Relaxed structures: ScFe4Ga

One point defect at a time was put into ScFe4Ga: Sc vacancy; Fe vacancy. The perfect cell has 24 atoms. Its lattice was held, and the atoms relaxed.

ScFe4Ga (F-43m), spin-polarized, relaxed in r2SCAN:
{"group": "F-43m", "cell": {"a": 6.916}, "sites": [["Fe", "16e", 0.1253, 0.1253, 0.3747], ["Ga", "4d", 0.25, 0.25, 0.75], ["Sc", "4a", 0, 0, 0]]}

ScFe4Ga (F-43m), spin-polarized, relaxed in PBEsol:
{"group": "F-43m", "cell": {"a": 6.712}, "sites": [["Fe", "16e", 0.124, 0.124, 0.376], ["Ga", "4d", 0.25, 0.25, 0.75], ["Sc", "4a", 0, 0, 0]]}

A neutral Sc vacancy in ScFe4Ga (F-43m), 24-atom cell, spin-polarized, relaxed in r2SCAN:
{"group": "P-43m", "cell": {"a": 6.916}, "sites": [["Fe", "4e", 0.3733, 0.3733, 0.3733], ["Fe", "12i", 0.1237, 0.1237, 0.3743], ["Ga", "4e", 0.2439, 0.2439, 0.7561], ["Sc", "3c", 0, 0.5, 0.5]]}

A neutral Sc vacancy in ScFe4Ga (F-43m), 24-atom cell, spin-polarized, relaxed in PBEsol:
{"group": "P-43m", "cell": {"a": 6.712}, "sites": [["Fe", "4e", 0.376, 0.376, 0.376], ["Fe", "12i", 0.1238, 0.1238, 0.3739], ["Ga", "4e", 0.2366, 0.2366, 0.7634], ["Sc", "3c", 0, 0.5, 0.5]]}

A neutral Fe vacancy in ScFe4Ga (F-43m), 24-atom cell, spin-polarized, relaxed in r2SCAN:
{"group": "R3m", "cell": {"a": 9.781, "c": 11.979}, "sites": [["Fe", "9b", 0.0839, 0.1678, 0.789], ["Fe", "9b", 0.1661, 0.083, 0.4619], ["Fe", "9b", 0.1671, 0.3342, 0.9595], ["Fe", "18c", 0.0001, 0.2524, 0.1249], ["Ga", "3a", 0, 0, 0.2519], ["Ga", "9b", 0.1715, 0.3431, 0.5802], ["Sc", "3a", 0, 0, 0.0009], ["Sc", "9b", 0.168, 0.336, 0.334]]}

A neutral Fe vacancy in ScFe4Ga (F-43m), 24-atom cell, spin-polarized, relaxed in PBEsol:
{"group": "R3m", "cell": {"a": 9.493, "c": 11.626}, "sites": [["Fe", "9b", 0.0819, 0.1637, 0.7954], ["Fe", "9b", 0.1633, 0.0816, 0.4574], ["Fe", "9b", 0.1674, 0.3348, 0.9581], ["Fe", "18c", 0.0832, 0.4147, 0.792], ["Ga", "3a", 0, 0, 0.2516], ["Ga", "9b", 0.1685, 0.3371, 0.5804], ["Sc", "3a", 0, 0, 0.0021], ["Sc", "9b", 0.17, 0.3401, 0.3322]]}
